Relaxed structures: HfSnO4

In HfSnO4, a fraction x of the Sn atoms was replaced by Pb. Every composition used one cell of 12 atoms with 2 of these sites, and the atoms and the lattice relaxed.

HfSnO4 (C2/c), relaxed in rev-vdW-DF2 (VASP):
{"group": "C2/c", "cell": {"a": 6.874, "b": 10.544, "c": 5.068, "beta": 131.89}, "sites": [["Hf", "4e", 0, 0.1357, 0.75], ["O", "8f", 0.1814, 0.2833, 0.1597], ["O", "8f", 0.2382, 0.0298, 0.2415], ["Sn", "4e", 0, 0.3995, 0.25]]}

Hf2SnPbO8 (C2), relaxed in PBEsol (our DFT code):
{"group": "C2", "cell": {"a": 7.058, "b": 10.582, "c": 5.122, "beta": 133.31}, "sites": [["Hf", "2a", 0, 0.8693, 0], ["Hf", "2b", 0, 0.1292, 0.5], ["O", "4c", 0.1954, 0.2822, 0.937], ["O", "4c", 0.196, 0.7184, 0.4008], ["O", "4c", 0.2295, 0.9679, 0.5011], ["O", "4c", 0.2315, 0.0267, 0.9949], ["Pb", "2b", 0, 0.6168, 0.5], ["Sn", "2a", 0, 0.3943, 0]]}

Hf2SnPbO8 (C2), relaxed in rev-vdW-DF2 (VASP):
{"group": "C2", "cell": {"a": 7.078, "b": 10.614, "c": 5.147, "beta": 133.22}, "sites": [["Hf", "2a", 0, 0.8687, 0], ["Hf", "2b", 0, 0.13, 0.5], ["O", "4c", 0.1985, 0.7199, 0.4018], ["O", "4c", 0.1986, 0.2812, 0.9432], ["O", "4c", 0.2292, 0.0256, 0.9855], ["O", "4c", 0.2348, 0.9688, 0.498], ["Pb", "2b", 0, 0.6153, 0.5], ["Sn", "2a", 0, 0.3949, 0]]}

HfPbO4 (I41/a), relaxed in r2SCAN (our DFT code):
{"group": "I4_1/a", "origin": 2, "cell": {"a": 5.195, "c": 10.689}, "sites": [["Hf", "4a", 0, 0.25, 0.125], ["O", "16f", 0.2149, 0.4705, 0.2815], ["Pb", "4b", 0, 0.25, 0.625]]}

HfPbO4 (I41/a), relaxed in PBEsol (our DFT code):
{"group": "I4_1/a", "origin": 2, "cell": {"a": 5.19, "c": 10.645}, "sites": [["Hf", "4a", 0, 0.25, 0.125], ["O", "16f", 0.2152, 0.0304, 0.2799], ["Pb", "4b", 0, 0.25, 0.625]]}

HfPbO4 (I41/a), relaxed in rev-vdW-DF2 (VASP):
{"group": "I4_1/a", "origin": 2, "cell": {"a": 5.216, "c": 10.675}, "sites": [["Hf", "4a", 0, 0.25, 0.125], ["O", "16f", 0.2215, 0.473, 0.9724], ["Pb", "4b", 0, 0.25, 0.625]]}
